Relaxed structures: TiO2

Hydrostatic pressure was applied to TiO2. The atoms and the lattice relaxed at each pressure.

TiO2 (Pnma), relaxed in SCAN+rVV10 (VASP):
{"group": "Pnma", "cell": {"a": 9.474, "b": 2.96, "c": 4.811}, "sites": [["O", "4c", 0.0288, 0.75, 0.2086], ["O", "4c", 0.2312, 0.75, 0.8618], ["Ti", "4c", 0.136, 0.25, 0.0702]]}

TiO2 (Pnma), relaxed in LDA (SIESTA):
{"group": "Pnma", "cell": {"a": 9.131, "b": 2.925, "c": 4.796}, "sites": [["O", "4c", 0.0156, 0.75, 0.2171], ["O", "4c", 0.2413, 0.75, 0.9139], ["Ti", "4c", 0.1337, 0.25, 0.1097]]}

TiO2 (Pnma), at 5 GPa, relaxed in HSE06 (our DFT code):
{"group": "Pnma", "cell": {"a": 9.215, "b": 2.933, "c": 4.779}, "sites": [["O", "4c", 0.0201, 0.75, 0.2143], ["O", "4c", 0.2389, 0.75, 0.9005], ["Ti", "4c", 0.1346, 0.25, 0.0995]]}

TiO2 (Pnma), at 5 GPa, relaxed in PBEsol (our DFT code):
{"group": "Pnma", "cell": {"a": 9.128, "b": 2.924, "c": 4.77}, "sites": [["O", "4c", 0.0139, 0.75, 0.2201], ["O", "4c", 0.2419, 0.75, 0.9188], ["Ti", "4c", 0.133, 0.25, 0.1138]]}

TiO2 (Pnma), at 5 GPa, relaxed in r2SCAN (our DFT code):
{"group": "Pnma", "cell": {"a": 9.177, "b": 2.939, "c": 4.769}, "sites": [["O", "4c", 0.015, 0.75, 0.2198], ["O", "4c", 0.2415, 0.75, 0.9184], ["Ti", "4c", 0.1332, 0.25, 0.1151]]}

TiO2 (Pnma), at 5 GPa, relaxed in PBEsol+U (VASP):
{"group": "Pnma", "cell": {"a": 9.287, "b": 2.974, "c": 4.765}, "sites": [["O", "4c", 0.0161, 0.75, 0.2188], ["O", "4c", 0.2409, 0.75, 0.9098], ["Ti", "4c", 0.1337, 0.25, 0.0918]]}

TiO2 (Pnma), at 5 GPa, relaxed in r2SCAN+rVV10 (our DFT code):
{"group": "Pnma", "cell": {"a": 9.124, "b": 2.934, "c": 4.727}, "sites": [["O", "4c", 0.012, 0.75, 0.2232], ["O", "4c", 0.2426, 0.75, 0.9279], ["Ti", "4c", 0.1321, 0.25, 0.122]]}

TiO2 (Pnma), at 5 GPa, relaxed in SCAN+rVV10 (VASP):
{"group": "Pnma", "cell": {"a": 9.133, "b": 2.941, "c": 4.726}, "sites": [["O", "4c", 0.0119, 0.75, 0.2224], ["O", "4c", 0.2429, 0.75, 0.9285], ["Ti", "4c", 0.1323, 0.25, 0.1196]]}

TiO2 (Pnma), at 5 GPa, relaxed in HISS (our DFT code):
{"group": "Pnma", "cell": {"a": 9.205, "b": 2.93, "c": 4.742}, "sites": [["O", "4c", 0.0209, 0.75, 0.2131], ["O", "4c", 0.2383, 0.75, 0.8977], ["Ti", "4c", 0.1347, 0.25, 0.095]]}

TiO2 (Pnma), at 5 GPa, relaxed in LDA (SIESTA):
{"group": "Pnma", "cell": {"a": 8.976, "b": 2.909, "c": 4.659}, "sites": [["O", "4c", 0.0067, 0.75, 0.2272], ["O", "4c", 0.2442, 0.75, 0.9419], ["Ti", "4c", 0.1303, 0.25, 0.1308]]}

TiO2 (Pnma), at 10 GPa, relaxed in HSE06 (our DFT code):
{"group": "Pnma", "cell": {"a": 9.064, "b": 2.917, "c": 4.678}, "sites": [["O", "4c", 0.0123, 0.75, 0.2229], ["O", "4c", 0.2423, 0.75, 0.9264], ["Ti", "4c", 0.1321, 0.25, 0.1183]]}

TiO2 (Pnma), at 10 GPa, relaxed in PBEsol (our DFT code):
{"group": "Pnma", "cell": {"a": 9.002, "b": 2.908, "c": 4.651}, "sites": [["O", "4c", 0.0067, 0.75, 0.2285], ["O", "4c", 0.2437, 0.75, 0.9407], ["Ti", "4c", 0.1301, 0.25, 0.1309]]}

TiO2 (Pnma), at 10 GPa, relaxed in r2SCAN (our DFT code):
{"group": "Pnma", "cell": {"a": 9.055, "b": 2.924, "c": 4.661}, "sites": [["O", "4c", 0.0085, 0.75, 0.2274], ["O", "4c", 0.2433, 0.75, 0.9382], ["Ti", "4c", 0.1306, 0.25, 0.1299]]}

TiO2 (Pnma), at 10 GPa, relaxed in PBEsol+U (VASP):
{"group": "Pnma", "cell": {"a": 9.133, "b": 2.957, "c": 4.644}, "sites": [["O", "4c", 0.0077, 0.75, 0.2283], ["O", "4c", 0.2443, 0.75, 0.9395], ["Ti", "4c", 0.131, 0.25, 0.1146]]}

TiO2 (Pnma), at 10 GPa, relaxed in r2SCAN+rVV10 (our DFT code):
{"group": "Pnma", "cell": {"a": 9.027, "b": 2.92, "c": 4.618}, "sites": [["O", "4c", 0.0064, 0.75, 0.2303], ["O", "4c", 0.2433, 0.75, 0.9439], ["Ti", "4c", 0.1296, 0.25, 0.1349]]}

TiO2 (Pnma), at 10 GPa, relaxed in HISS (our DFT code):
{"group": "Pnma", "cell": {"a": 9.052, "b": 2.915, "c": 4.64}, "sites": [["O", "4c", 0.0129, 0.75, 0.2223], ["O", "4c", 0.242, 0.75, 0.9262], ["Ti", "4c", 0.1321, 0.25, 0.1166]]}

TiO2 (Pnma), at 10 GPa, relaxed in LDA (SIESTA):
{"group": "Pnma", "cell": {"a": 8.927, "b": 2.897, "c": 4.521}, "sites": [["O", "4c", 0.001, 0.75, 0.2356], ["O", "4c", 0.2427, 0.75, 0.9559], ["Ti", "4c", 0.1272, 0.25, 0.1453]]}

TiO2 (Pnma), at 20 GPa, relaxed in HSE06 (our DFT code):
{"group": "Pnma", "cell": {"a": 9.385, "b": 3.056, "c": 3.615}, "sites": [["O", "4c", 0.0283, 0.25, 0.7399], ["O", "4c", 0.2139, 0.75, 0.0619], ["Ti", "4c", 0.117, 0.25, 0.2561]]}

TiO2 (Pnma), at 20 GPa, relaxed in PBEsol (our DFT code):
{"group": "Pnma", "cell": {"a": 9.339, "b": 3.042, "c": 3.643}, "sites": [["O", "4c", 0.0282, 0.25, 0.74], ["O", "4c", 0.2146, 0.75, 0.0525], ["Ti", "4c", 0.1166, 0.25, 0.2567]]}

TiO2 (Pnma), at 20 GPa, relaxed in r2SCAN (our DFT code):
{"group": "Pnma", "cell": {"a": 9.41, "b": 3.061, "c": 3.635}, "sites": [["O", "4c", 0.0286, 0.25, 0.7402], ["O", "4c", 0.2141, 0.75, 0.0599], ["Ti", "4c", 0.1169, 0.25, 0.2571]]}

TiO2 (Pnma), at 20 GPa, relaxed in PBEsol+U (VASP):
{"group": "Pnma", "cell": {"a": 9.447, "b": 3.091, "c": 3.664}, "sites": [["O", "4c", 0.0273, 0.25, 0.7396], ["O", "4c", 0.2149, 0.75, 0.0524], ["Ti", "4c", 0.1165, 0.25, 0.2497]]}

TiO2 (Pnma), at 20 GPa, relaxed in r2SCAN+rVV10 (our DFT code):
{"group": "Pnma", "cell": {"a": 9.387, "b": 3.056, "c": 3.632}, "sites": [["O", "4c", 0.0286, 0.25, 0.7401], ["O", "4c", 0.2142, 0.75, 0.0576], ["Ti", "4c", 0.1169, 0.25, 0.2565]]}

TiO2 (Pnma), at 20 GPa, relaxed in SCAN+rVV10 (VASP):
{"group": "Pnma", "cell": {"a": 9.383, "b": 3.063, "c": 3.635}, "sites": [["O", "4c", 0.0281, 0.25, 0.7395], ["O", "4c", 0.2144, 0.75, 0.0547], ["Ti", "4c", 0.1167, 0.25, 0.2532]]}

TiO2 (Pnma), at 20 GPa, relaxed in HISS (our DFT code):
{"group": "Pnma", "cell": {"a": 9.367, "b": 3.054, "c": 3.596}, "sites": [["O", "4c", 0.0284, 0.25, 0.7398], ["O", "4c", 0.2139, 0.75, 0.0636], ["Ti", "4c", 0.117, 0.25, 0.2548]]}

TiO2 (Pnma), at 20 GPa, relaxed in LDA (SIESTA):
{"group": "Pnma", "cell": {"a": 9.283, "b": 3.028, "c": 3.621}, "sites": [["O", "4c", 0.0284, 0.25, 0.74], ["O", "4c", 0.2145, 0.75, 0.0501], ["Ti", "4c", 0.1166, 0.25, 0.2553]]}
